Relaxed structures: LaZnSi

In LaZnSi, one Si atom in 12 was replaced by Ge or In. All runs used one cell of 36 atoms, in which the atoms and the lattice relaxed.

Ge substituting for Si in LaZnSi (P63/mmc), 1 in 12, relaxed in r2SCAN:
{"group": "P31m", "cell": {"a": 7.306, "c": 17.635}, "sites": [["Ge", "1a", 0, 0, 0.3787], ["La", "3c", 0, 0.3325, 0.2496], ["La", "3c", 0, 0.3333, 0.5004], ["La", "3c", 0, 0.3333, 0.9999], ["La", "3c", 0, 0.3333, 0.7501], ["Si", "1a", 0, 0, 0.1221], ["Si", "2b", "1/3", "2/3", 0.1217], ["Si", "2b", "1/3", "2/3", 0.3783], ["Si", "3c", 0, 0.6666, 0.6221], ["Si", "3c", 0, 0.6667, 0.878], ["Zn", "1a", 0, 0, 0.6297], ["Zn", "1a", 0, 0, 0.8705], ["Zn", "2b", "1/3", "2/3", 0.6298], ["Zn", "2b", "1/3", "2/3", 0.8704], ["Zn", "3c", 0, 0.6615, 0.3698], ["Zn", "3c", 0, 0.6663, 0.1296]]}

Ge substituting for Si in LaZnSi (P63/mmc), 1 in 12, relaxed in PBEsol:
{"group": "P31m", "cell": {"a": 7.252, "c": 17.244}, "sites": [["Ge", "1a", 0, 0, 0.6222], ["La", "3c", 0, 0.6665, 0.4995], ["La", "3c", 0, 0.6667, 0.2498], ["La", "3c", 0, 0.6667, 0.0001], ["La", "3c", 0, 0.6672, 0.7505], ["Si", "1a", 0, 0, 0.8772], ["Si", "2b", "1/3", "2/3", 0.6226], ["Si", "2b", "1/3", "2/3", 0.8773], ["Si", "3c", 0, 0.3334, 0.1229], ["Si", "3c", 0, 0.3334, 0.3769], ["Zn", "1a", 0, 0, 0.1282], ["Zn", "1a", 0, 0, 0.3715], ["Zn", "2b", "1/3", "2/3", 0.1283], ["Zn", "2b", "1/3", "2/3", 0.3714], ["Zn", "3c", 0, 0.3336, 0.8718], ["Zn", "3c", 0, 0.3382, 0.6289]]}

Ge substituting for Si in LaZnSi (P63/mmc), 1 in 12, relaxed in r2SCAN+rVV10:
{"group": "P31m", "cell": {"a": 7.286, "c": 17.546}, "sites": [["Ge", "1a", 0, 0, 0.3785], ["La", "3c", 0, 0.3325, 0.2497], ["La", "3c", 0, 0.3332, 0.5003], ["La", "3c", 0, 0.3333, 0.9999], ["La", "3c", 0, 0.3333, 0.7501], ["Si", "1a", 0, 0, 0.1222], ["Si", "2b", "1/3", "2/3", 0.1219], ["Si", "2b", "1/3", "2/3", 0.3782], ["Si", "3c", 0, 0.6666, 0.6222], ["Si", "3c", 0, 0.6667, 0.8779], ["Zn", "1a", 0, 0, 0.6297], ["Zn", "1a", 0, 0, 0.8705], ["Zn", "2b", "1/3", "2/3", 0.6297], ["Zn", "2b", "1/3", "2/3", 0.8704], ["Zn", "3c", 0, 0.6616, 0.3699], ["Zn", "3c", 0, 0.6663, 0.1295]]}

In substituting for Si in LaZnSi (P63/mmc), 1 in 12, relaxed in r2SCAN:
{"group": "P31m", "cell": {"a": 7.348, "c": 17.667}, "sites": [["In", "1a", 0, 0, 0.3781], ["La", "3c", 0, 0.3331, 0.7508], ["La", "3c", 0, 0.3333, 0.9992], ["La", "3c", 0, 0.3375, 0.2484], ["La", "3c", 0, 0.3409, 0.502], ["Si", "1a", 0, 0, 0.1221], ["Si", "2b", "1/3", "2/3", 0.1209], ["Si", "2b", "1/3", "2/3", 0.3778], ["Si", "3c", 0, 0.6666, 0.8782], ["Si", "3c", 0, 0.6668, 0.6236], ["Zn", "1a", 0, 0, 0.6289], ["Zn", "1a", 0, 0, 0.87], ["Zn", "2b", "1/3", "2/3", 0.6317], ["Zn", "2b", "1/3", "2/3", 0.8699], ["Zn", "3c", 0, 0.651, 0.3706], ["Zn", "3c", 0, 0.6672, 0.1274]]}

In substituting for Si in LaZnSi (P63/mmc), 1 in 12, relaxed in PBEsol:
{"group": "P31m", "cell": {"a": 7.294, "c": 17.259}, "sites": [["In", "1a", 0, 0, 0.623], ["La", "3c", 0, 0.6587, 0.4978], ["La", "3c", 0, 0.6611, 0.752], ["La", "3c", 0, 0.6666, 0.0009], ["La", "3c", 0, 0.6673, 0.2491], ["Si", "1a", 0, 0, 0.8762], ["Si", "2b", "1/3", "2/3", 0.6228], ["Si", "2b", "1/3", "2/3", 0.8787], ["Si", "3c", 0, 0.3332, 0.3755], ["Si", "3c", 0, 0.3335, 0.1227], ["Zn", "1a", 0, 0, 0.1282], ["Zn", "1a", 0, 0, 0.3727], ["Zn", "2b", "1/3", "2/3", 0.1289], ["Zn", "2b", "1/3", "2/3", 0.369], ["Zn", "3c", 0, 0.3326, 0.874], ["Zn", "3c", 0, 0.3488, 0.6283]]}

In substituting for Si in LaZnSi (P63/mmc), 1 in 12, relaxed in r2SCAN+rVV10:
{"group": "P31m", "cell": {"a": 7.328, "c": 17.571}, "sites": [["In", "1a", 0, 0, 0.3781], ["La", "3c", 0, 0.333, 0.7507], ["La", "3c", 0, 0.3333, 0.9992], ["La", "3c", 0, 0.3375, 0.2484], ["La", "3c", 0, 0.3408, 0.502], ["Si", "1a", 0, 0, 0.1224], ["Si", "2b", "1/3", "2/3", 0.1209], ["Si", "2b", "1/3", "2/3", 0.3777], ["Si", "3c", 0, 0.6666, 0.8781], ["Si", "3c", 0, 0.6668, 0.6237], ["Zn", "1a", 0, 0, 0.6286], ["Zn", "1a", 0, 0, 0.8702], ["Zn", "2b", "1/3", "2/3", 0.6317], ["Zn", "2b", "1/3", "2/3", 0.8699], ["Zn", "3c", 0, 0.6512, 0.3706], ["Zn", "3c", 0, 0.6672, 0.1274]]}
